Crystal record: Sc3InAl2N6 (Amm2)

This crystal was derived from Sc3GaAl2N6 (Amm2; itself made from AlN by substitution) by replacing Ga by In.

Method
VASP relaxed the cell in r2SCAN, with PBE PAW potentials (N, Al, Sc_sv, In_d), a 520 eV cutoff, Gaussian smearing of 0.02 eV. That geometry also served for the hybrid HSE06 (VASP). A copy was also relaxed with PBEsol (Quantum ESPRESSO).

Computing times, on virtual CPUs of a shared Intel Xeon server
Method | k-points | One run
r2SCAN (VASP) | 7×6×7 | not given
PBEsol (Quantum ESPRESSO) | 7×6×7 | 5.6 min on 8 CPUs
mBJ (VASP) | 7×6×7 | not given
HSE06 (VASP) | 4×3×4 | not given
One run is the wall time to compute the 12-atom cell from scratch, at fixed geometry with those k-points, plus any analysis of its bands, orbitals and charges, which differs between methods.

A machine-learned potential finds that this structure, once disturbed, distorts and gains at least 10 meV per atom.

Properties
Property | Method and value
Band gap (eV) | r2SCAN gives 1.82, HSE06 gives 2.46, PBEsol gives 1.43
Formation energy (eV/atom) | r2SCAN gives −1.479, PBEsol gives −1.368
Volume per atom (Å³) | r2SCAN gives 12.46, PBEsol gives 12.28
Harmonic-mean electron mass (m_e) | r2SCAN gives 0.351

In r2SCAN the gap is direct; the valence edge is mainly N p; the conduction edge is mainly N s and In s. mBJ in the program VASP disagrees on the harmonic-mean electron mass, giving 0.453 m_e.

Stability
At 0 K, the machine-learned potential PET-MAD-S 1.6 finds it unstable, with imaginary vibration at the zone centre (down to 229i cm⁻¹).

Structure
data_Sc3InAl2N6
_symmetry_space_group_name_H-M 'Amm2'
_symmetry_Int_Tables_number 38
_cell_length_a 4.481
_cell_length_b 3.518
_cell_length_c 18.972
_cell_angle_alpha 90
_cell_angle_beta 90
_cell_angle_gamma 90
loop_
_atom_site_label
_atom_site_fract_x
_atom_site_fract_y
_atom_site_fract_z
N1 0 0 0.8852
N2 0.5 0 0.4516
N3 0 0 0.2137
N4 0.5 0 0.765
N5 0 0 0.5653
N6 0.5 0 0.1203
Al1 0.5 0 0.2179
Al2 0 0 0.1149
Sc1 0 0 0.4486
Sc2 0 0 0.7705
Sc3 0.5 0 0.5637
In1 0.5 0 0.8832